Relaxed structures: SnSi4Ge5

In SnSi4Ge5, one Si atom in 12 (site 1 of 2) was replaced by B, Al or Ga. All runs used one cell of 30 atoms, in which the atoms and the lattice relaxed.

B substituting for Si (site 1 of 2) in SnSi4Ge5 (I-4m2), 1 in 12, relaxed in r2SCAN:
30
Lattice="-3.9565 -3.9311 0 7.9082 -3.9264 0 1.9782 1.9656 14.1851" pbc="T T T"
Ge 3.972 -5.885 1.622
Ge -0.02 -1.973 1.622
Ge 3.954 -1.963 1.607
Si 0.006 -3.934 2.984
Si 3.946 -3.923 2.984
Si 0 0 2.987
Ge -1.971 -3.936 4.372
Ge 1.976 -3.929 4.373
Ge 5.923 -3.921 4.372
Si -1.978 -1.966 5.76
Si 1.986 -1.969 5.757
Si 5.922 -1.957 5.757
Ge 3.937 -5.908 7.131
Ge 0.014 -1.949 7.131
Ge 3.954 -1.963 7.151
Si -0.034 -3.909 8.514
Si 3.985 -3.949 8.514
Si 0 0 8.547
Ge 1.976 -3.929 9.829
Ge 5.934 -4.111 9.946
Ge 1.974 0.185 9.946
B -1.978 -1.966 11.16
Si 5.976 -2.01 11.192
Si 1.932 -1.916 11.192
Ge -0.21 -1.959 12.347
Ge 8.118 -1.968 12.347
Ge 3.954 -1.963 12.523
Sn 3.974 -3.995 14.146
Sn 0 0 14.096
Sn 3.934 0.069 14.146

B substituting for Si (site 1 of 2) in SnSi4Ge5 (I-4m2), 1 in 12, relaxed in PBE:
30
Lattice="-3.9954 -3.9689 0 7.9824 -3.9605 0 1.9977 1.9845 14.3495" pbc="T T T"
Ge 4.009 -5.938 1.648
Ge -0.022 -1.991 1.648
Ge 3.991 -1.98 1.633
Si 0.005 -3.971 3.026
Si 3.982 -3.958 3.026
Si 0 0 3.029
Ge -1.991 -3.974 4.429
Ge 1.993 -3.965 4.429
Ge 5.978 -3.955 4.429
Si -1.998 -1.984 5.831
Si 2.005 -1.987 5.827
Si 5.977 -1.973 5.827
Ge 3.972 -5.963 7.216
Ge 0.015 -1.967 7.216
Ge 3.991 -1.98 7.237
Si 4.023 -3.985 8.612
Si -0.036 -3.944 8.612
Si 0 0 8.647
Ge 1.993 -3.965 9.939
Ge 5.99 -4.154 10.06
Ge 1.993 0.193 10.06
B -1.998 -1.984 11.278
Si 6.033 -2.029 11.314
Si 1.949 -1.931 11.314
Ge -0.22 -1.976 12.473
Ge 8.202 -1.984 12.473
Ge 3.991 -1.98 12.663
Sn 4.012 -4.037 14.309
Sn 0 0 14.256
Sn 3.97 0.077 14.309

Al substituting for Si (site 1 of 2) in SnSi4Ge5 (I-4m2), 1 in 12, relaxed in r2SCAN:
30
Lattice="-3.9982 -3.9934 0 7.9872 -3.9841 0 1.9991 1.9967 14.3124" pbc="T T T"
Sn -1.999 -1.997 0.012
Ge 3.979 -5.991 1.67
Ge 0.009 -1.987 1.67
Ge 3.994 -1.992 1.698
Si -0.006 -3.982 3.031
Si 3.995 -3.996 3.031
Si 0 0 3.026
Ge -2.007 -3.985 4.409
Ge 1.994 -3.989 4.413
Ge 5.996 -3.992 4.409
Si -1.999 -1.997 5.78
Si 1.988 -1.988 5.781
Si 5.999 -1.996 5.781
Ge 3.994 -1.992 7.137
Ge 4.001 -5.977 7.157
Ge -0.012 -2.001 7.157
Si -0.01 -4.009 8.529
Si 3.999 -3.969 8.529
Si 0 0 8.519
Ge 1.994 -3.989 9.909
Ge 5.995 -3.954 9.883
Ge 1.992 -0.03 9.883
Al -1.999 -1.997 11.295
Si 2.004 -1.996 11.286
Si 5.983 -1.988 11.286
Ge 3.994 -1.992 12.627
Ge 0.045 -1.988 12.659
Ge 7.942 -1.996 12.659
Sn 3.967 -3.993 14.309
Sn 4.02 0.009 14.309

Al substituting for Si (site 1 of 2) in SnSi4Ge5 (I-4m2), 1 in 12, relaxed in PBE:
30
Lattice="-4.0386 -4.035 0 8.0673 -4.025 0 2.0193 2.0175 14.4729" pbc="T T T"
Sn -2.019 -2.018 0.011
Ge 4.018 -6.053 1.695
Ge 0.01 -2.007 1.695
Ge 4.034 -2.013 1.726
Si -0.006 -4.022 3.072
Si 4.034 -4.038 3.072
Si 0 0 3.066
Ge -2.028 -4.026 4.464
Ge 2.014 -4.03 4.469
Ge 6.057 -4.034 4.464
Si -2.019 -2.018 5.848
Si 2.008 -2.008 5.848
Si 6.059 -2.017 5.848
Ge 4.041 -6.039 7.238
Ge -0.013 -2.021 7.238
Ge 4.034 -2.013 7.218
Si -0.01 -4.051 8.622
Si 4.039 -4.009 8.622
Si 0 0 8.613
Ge 2.014 -4.03 10.016
Ge 6.055 -3.997 9.991
Ge 2.012 -0.028 9.991
Al -2.019 -2.018 11.415
Si 2.025 -2.017 11.406
Si 6.042 -2.008 11.406
Ge 0.044 -2.007 12.79
Ge 4.034 -2.013 12.761
Ge 8.023 -2.018 12.79
Sn 4.005 -4.036 14.467
Sn 4.062 0.011 14.467

Ga substituting for Si (site 1 of 2) in SnSi4Ge5 (I-4m2), 1 in 12, relaxed in r2SCAN:
30
Lattice="-3.9957 -3.9878 0 7.9852 -3.9816 0 1.9978 1.9939 14.2987" pbc="T T T"
Sn -1.998 -1.994 0.006
Ge 3.983 -5.983 1.666
Ge 0.007 -1.986 1.666
Ge 3.993 -1.991 1.69
Si -0.004 -3.978 3.027
Si 3.993 -3.991 3.027
Si 0 0 3.022
Ge -2.004 -3.981 4.404
Ge 1.995 -3.985 4.409
Ge 5.994 -3.988 4.404
Si -1.998 -1.994 5.777
Si 1.989 -1.987 5.777
Si 5.996 -1.995 5.777
Ge 3.993 -1.991 7.136
Ge 3.999 -5.972 7.152
Ge -0.01 -1.997 7.152
Si -0.008 -4.001 8.524
Si 3.998 -3.969 8.524
Si 0 0 8.517
Ge 1.995 -3.985 9.901
Ge 5.993 -3.963 9.881
Ge 1.992 -0.019 9.881
Ga -1.998 -1.994 11.273
Si 2 -1.991 11.28
Si 5.986 -1.99 11.28
Ge 0.023 -1.986 12.632
Ge 3.993 -1.991 12.618
Ge 7.962 -1.996 12.632
Sn 3.971 -3.993 14.296
Sn 4.014 0.012 14.296

Ga substituting for Si (site 1 of 2) in SnSi4Ge5 (I-4m2), 1 in 12, relaxed in PBE:
30
Lattice="-4.0362 -4.0315 0 8.0643 -4.0235 0 2.0181 2.0157 14.4687" pbc="T T T"
Sn -2.018 -2.016 0.008
Ge 4.02 -6.048 1.694
Ge 0.008 -2.007 1.694
Ge 4.032 -2.012 1.721
Si -0.005 -4.02 3.071
Si 4.033 -4.035 3.071
Si 0 0 3.065
Ge -2.026 -4.024 4.462
Ge 2.014 -4.028 4.467
Ge 6.054 -4.031 4.462
Si -2.018 -2.016 5.847
Si 2.008 -2.007 5.847
Si 6.056 -2.016 5.847
Ge 4.039 -6.035 7.237
Ge -0.011 -2.02 7.237
Ge 4.032 -2.012 7.219
Si -0.009 -4.045 8.622
Si 4.037 -4.01 8.622
Si 0 0 8.613
Ge 2.014 -4.028 10.015
Ge 6.053 -4.001 9.993
Ge 2.011 -0.022 9.993
Ga -2.018 -2.016 11.4
Si 2.021 -2.014 11.407
Si 6.043 -2.009 11.407
Ge 0.027 -2.006 12.777
Ge 4.032 -2.012 12.762
Ge 8.037 -2.018 12.777
Sn 4.007 -4.037 14.464
Sn 4.057 0.013 14.464
